Relaxed structures: In2GaSb3

In In2GaSb3, a fraction x of the Ga atoms was replaced by Al. Every composition used one cell of 12 atoms with 2 of these sites, and the atoms and the lattice relaxed.

In4AlGaSb6 (Pm), relaxed in PBEsol (VASP):
{"group": "Pm", "cell": {"a": 7.833, "b": 4.522, "c": 11.071, "beta": 90.02}, "sites": [["Al", "1a", 0.0034, 0, 0.9997], ["Ga", "1a", 0.3312, 0, 0.3334], ["In", "1a", 0.6654, 0, 0.6678], ["In", "1b", 0.1671, 0.5, 0.6666], ["In", "1b", 0.4973, 0.5, 0.0055], ["In", "1b", 0.835, 0.5, 0.3273], ["Sb", "1a", 0.0136, 0, 0.2423], ["Sb", "1a", 0.3322, 0, 0.5742], ["Sb", "1a", 0.6771, 0, 0.923], ["Sb", "1b", 0.157, 0.5, 0.9208], ["Sb", "1b", 0.487, 0.5, 0.2592], ["Sb", "1b", 0.8337, 0.5, 0.5802]]}

In2AlSb3 (Pm), relaxed in r2SCAN (VASP):
{"group": "Pm", "cell": {"a": 7.87, "b": 4.547, "c": 11.13, "beta": 90.02}, "sites": [["Al", "1a", 0.0027, 0, 0.9996], ["Al", "1a", 0.3311, 0, 0.3334], ["In", "1a", 0.666, 0, 0.6675], ["In", "1b", 0.1672, 0.5, 0.6673], ["In", "1b", 0.4976, 0.5, 0.0051], ["In", "1b", 0.8352, 0.5, 0.3273], ["Sb", "1a", 0.0128, 0, 0.2414], ["Sb", "1a", 0.3321, 0, 0.575], ["Sb", "1a", 0.6775, 0, 0.9226], ["Sb", "1b", 0.1563, 0.5, 0.9215], ["Sb", "1b", 0.4874, 0.5, 0.2591], ["Sb", "1b", 0.834, 0.5, 0.5803]]}

In2AlSb3 (Pm), relaxed in PBEsol (VASP):
{"group": "Pm", "cell": {"a": 7.83, "b": 4.53, "c": 11.076, "beta": 90.05}, "sites": [["Al", "1a", 0.0025, 0, 0.0006], ["Al", "1a", 0.3313, 0, 0.6667], ["In", "1a", 0.6661, 0, 0.3325], ["In", "1b", 0.1674, 0.5, 0.3326], ["In", "1b", 0.4975, 0.5, 0.9951], ["In", "1b", 0.8353, 0.5, 0.6726], ["Sb", "1a", 0.0124, 0, 0.7584], ["Sb", "1a", 0.3322, 0, 0.4246], ["Sb", "1a", 0.6767, 0, 0.0776], ["Sb", "1b", 0.1565, 0.5, 0.0786], ["Sb", "1b", 0.4879, 0.5, 0.7411], ["Sb", "1b", 0.8341, 0.5, 0.4197]]}
